Relaxed structures: CaPbSn2O6

The crystal structure of CaPbSn2O6 was changed from Pmm2 to P4/mmm or Fm-3m. The composition was held, and the atoms and the lattice relaxed within each structure's symmetry.

CaPbSn2O6 (Fm-3m), unstable to distortion according to a learned potential, relaxed in PBEsol (GPAW):
{"group": "Fm-3m", "cell": {"a": 8.084}, "sites": [["Ca", "4b", 0, 0, 0.5], ["O", "24d", 0, 0.25, 0.25], ["Pb", "4a", 0, 0, 0], ["Sn", "8c", 0.25, 0.25, 0.25]]}
